Relaxed structures: SnSi5Ge6

In SnSi5Ge6, a fraction x of the Ge atoms was replaced by C. Every composition used one cell of 12 atoms with 6 of these sites, and the atoms and the lattice relaxed.

SnSi5Ge5C (Pm), relaxed in r2SCAN (VASP):
{"group": "Pm", "cell": {"a": 6.706, "b": 3.843, "c": 9.433, "beta": 90.27}, "sites": [["C", "1b", 0.1778, 0.5, 0.9083], ["Ge", "1a", 0.0303, 0, 0.2201], ["Ge", "1a", 0.3253, 0, 0.5998], ["Ge", "1a", 0.6606, 0, 0.9219], ["Ge", "1b", 0.4706, 0.5, 0.2433], ["Ge", "1b", 0.8438, 0.5, 0.6024], ["Si", "1a", 0.0418, 0, 0.9701], ["Si", "1a", 0.3268, 0, 0.3457], ["Si", "1a", 0.6633, 0, 0.6719], ["Si", "1b", 0.1726, 0.5, 0.7041], ["Si", "1b", 0.4533, 0.5, 0.9879], ["Sn", "1b", 0.8337, 0.5, 0.3246]]}

SnSi5Ge5C (Pm), relaxed in PBE (GPAW):
{"group": "Pm", "cell": {"a": 6.781, "b": 3.881, "c": 9.54, "beta": 90.29}, "sites": [["C", "1b", 0.1777, 0.5, 0.9086], ["Ge", "1a", 0.0311, 0, 0.2184], ["Ge", "1a", 0.3247, 0, 0.6011], ["Ge", "1a", 0.6614, 0, 0.9228], ["Ge", "1b", 0.4694, 0.5, 0.2427], ["Ge", "1b", 0.8441, 0.5, 0.6024], ["Si", "1a", 0.0458, 0, 0.9675], ["Si", "1a", 0.3261, 0, 0.3469], ["Si", "1a", 0.663, 0, 0.6726], ["Si", "1b", 0.1725, 0.5, 0.7056], ["Si", "1b", 0.4512, 0.5, 0.987], ["Sn", "1b", 0.8331, 0.5, 0.3243]]}

SnSi5Ge2C4 (Pm), relaxed in PBE (GPAW):
{"group": "Pm", "cell": {"a": 6.434, "b": 3.32, "c": 8.668, "beta": 92.38}, "sites": [["C", "1a", 0.2481, 0, 0.4488], ["C", "1a", 0.7171, 0, 0.0805], ["C", "1a", 0.992, 0, 0.7534], ["C", "1b", 0.8462, 0.5, 0.3842], ["Ge", "1b", 0.2033, 0.5, 0.0983], ["Ge", "1b", 0.4726, 0.5, 0.7621], ["Si", "1a", 0.2517, 0, 0.6616], ["Si", "1a", 0.7425, 0, 0.3021], ["Si", "1a", 0.9854, 0, 0.9732], ["Si", "1b", 0.1529, 0.5, 0.3683], ["Si", "1b", 0.5645, 0.5, 0.0272], ["Sn", "1b", 0.8238, 0.5, 0.6402]]}

SnSi5GeC5 (Pm), relaxed in r2SCAN (VASP):
{"group": "Pm", "cell": {"a": 5.771, "b": 3.231, "c": 8.165, "beta": 90.32}, "sites": [["C", "1a", 0.0191, 0, 0.7526], ["C", "1a", 0.3362, 0, 0.4406], ["C", "1a", 0.6675, 0, 0.0717], ["C", "1b", 0.4791, 0.5, 0.758], ["C", "1b", 0.8282, 0.5, 0.3909], ["Ge", "1b", 0.1801, 0.5, 0.0965], ["Si", "1a", 0.3313, 0, 0.6795], ["Si", "1a", 0.6683, 0, 0.319], ["Si", "1a", 0.965, 0, 0.9784], ["Si", "1b", 0.1712, 0.5, 0.3711], ["Si", "1b", 0.5319, 0.5, 0.9871], ["Sn", "1b", 0.8221, 0.5, 0.6546]]}

SnSi5GeC5 (Pm), relaxed in PBE (GPAW):
{"group": "Pm", "cell": {"a": 5.814, "b": 3.252, "c": 8.23, "beta": 90.35}, "sites": [["C", "1a", 0.0187, 0, 0.7515], ["C", "1a", 0.337, 0, 0.441], ["C", "1a", 0.667, 0, 0.0722], ["C", "1b", 0.4795, 0.5, 0.7579], ["C", "1b", 0.8281, 0.5, 0.391], ["Ge", "1b", 0.1805, 0.5, 0.097], ["Si", "1a", 0.3316, 0, 0.6795], ["Si", "1a", 0.6678, 0, 0.319], ["Si", "1a", 0.9633, 0, 0.9773], ["Si", "1b", 0.1713, 0.5, 0.3727], ["Si", "1b", 0.5333, 0.5, 0.9868], ["Sn", "1b", 0.8219, 0.5, 0.6542]]}

SnSi5C6 (Pm), relaxed in r2SCAN (VASP):
{"group": "Pm", "cell": {"a": 5.484, "b": 3.158, "c": 7.753, "beta": 90.01}, "sites": [["C", "1a", 0.0287, 0, 0.2299], ["C", "1a", 0.3331, 0, 0.5805], ["C", "1a", 0.6639, 0, 0.9236], ["C", "1b", 0.1709, 0.5, 0.9104], ["C", "1b", 0.4733, 0.5, 0.2433], ["C", "1b", 0.8322, 0.5, 0.6099], ["Si", "1a", 0.0059, 0, 0.9916], ["Si", "1a", 0.3316, 0, 0.329], ["Si", "1a", 0.6628, 0, 0.6784], ["Si", "1b", 0.1697, 0.5, 0.6681], ["Si", "1b", 0.4949, 0.5, 0.0007], ["Sn", "1b", 0.8332, 0.5, 0.3345]]}
